Tetragonal Ti3Ni5Al2 from first principles

Ti3Ni5Al2 was derived from Ti3Co5Al2 (P4/mmm; itself made from TiCo by substitution) by replacing Co by Ni.

VASP relaxed the cell in r2SCAN, with PBE PAW potentials (Al, Ti_sv, Ni), a 500 eV cutoff, Gaussian smearing of 0.1 eV. A copy was also relaxed with PBEsol (Quantum ESPRESSO) and the machine-learned potential SevenNet-0.

Computing times, on virtual CPUs of a shared Intel Xeon server
Method | k-points | One run
r2SCAN (VASP) | 10×10×2 | not given
r2SCAN (GPAW) | 10×10×2 | 4.3 min on 8 CPUs
PBEsol (Quantum ESPRESSO) | 10×10×2 | not given
SevenNet-0 | n/a | under 1 s on 1 CPU
One run is the wall time to compute the 10-atom cell from scratch, at fixed geometry with those k-points, plus any analysis of its bands, orbitals and charges, which differs between methods.

In a related crystal, the density of states at E_F still moved on a denser k-mesh. The properties listed below are for a state with no moment on Ni. The density of states is a broadened average over interpolated bands, and can be 20% or more from the value at the Fermi level itself.

data_Ti3Ni5Al2
_symmetry_space_group_name_H-M 'P4/mmm'
_symmetry_Int_Tables_number 123
_cell_length_a 2.933
_cell_length_b 2.933
_cell_length_c 14.867
_cell_angle_alpha 90
_cell_angle_beta 90
_cell_angle_gamma 90
loop_
_atom_site_label
_atom_site_fract_x
_atom_site_fract_y
_atom_site_fract_z
Al1 0 0 0.3015
Ti1 0 0 0.1032
Ti2 0 0 0.5
Ni1 0.5 0.5 0.2047
Ni2 0.5 0.5 0
Ni3 0.5 0.5 0.3981

Property | Method and value
Formation energy (eV/atom) | r2SCAN gives −0.492, PBEsol gives −0.487, SevenNet-0 gives −0.534
Volume per atom (Å³) | r2SCAN gives 12.78, PBEsol gives 12.59, SevenNet-0 gives 12.87
Bulk modulus (GPa) | SevenNet-0 gives 153
Density of states at E_F (states/eV per atom) | r2SCAN gives 0.91, PBEsol gives 1.02

It has no band gap in r2SCAN, and the states at the Fermi level are mainly Ti d and Ni d.

At 0 K, SevenNet-0 finds it unstable, with imaginary vibration in a supercell of 40 atoms (down to 61i cm⁻¹).